Tetragonal CoAgCuAl from first principles

This crystal was built from RuAgCuAl (F-43m; itself made from Cu3Al by substitution) by replacing Ru by Co.

How was it computed?
PBEsol: plane-wave DFT (VASP), gave the structure
PET-OMat-S: machine-learned potential, relaxed for itself
r2SCAN+rVV10: meta-GGA DFT (VASP), at the PBEsol geometry

Computing times, on virtual CPUs of a shared server
Method | k-points | One run
PBEsol (VASP) | 11×11×5 | 2.9 min on 4 CPUs
r2SCAN+rVV10 (VASP) | 11×11×5 | 17 min on 6 CPUs
PET-OMat-S | n/a | under 1 s on 1 CPU
One run is the wall time to compute the 8-atom cell from scratch, at fixed geometry with those k-points, plus any analysis of its bands, orbitals and charges, which differs between methods.

The density of states is a broadened average over interpolated bands, and can be 20% or more from the value at the Fermi level itself. Bulk CoAgCuAl was computed with one antiparallel order, which can lower its symmetry. At its relaxed geometry under PBEsol, the parallel order ends within 15 meV per magnetic atom, so the true order is left open.

Where are the atoms?
The crystal is tetragonal (I-4m2). Its 8-atom cell in JSON:
{"lattice_angstrom": [[-3.6589, 0.0, 0.0], [0.0, -3.6589, 0.0], [0.0, 0.0, 7.7802]], "species": ["Al", "Al", "Cu", "Cu", "Co", "Co", "Ag", "Ag"], "fractional": [[0.0, 0.0, 0.0], [0.5, 0.5, 0.5], [0.5, 0.0, 0.75], [0.0, 0.5, 0.25], [0.0, 0.0, 0.5], [0.5, 0.5, 0.0], [0.5, 0.0, 0.25], [0.0, 0.5, 0.75]]}

What does the calculation predict?
Formation energy (eV/atom): PBEsol gives 0.025, PET-OMat-S gives 0.037
Volume per atom (Å³): PBEsol gives 13.02, PET-OMat-S gives 13.56
Density of states within 0.4 eV of E_F (states/eV per atom): PBEsol gives 0.88, r2SCAN+rVV10 gives 0.40

It has no band gap in PBEsol, and the states at the Fermi level are mainly Co d.

What is known of its stability?
At 0 K, PET-OMat-S finds almost no stiffness against one strain. In PBEsol it is unstable against its elements.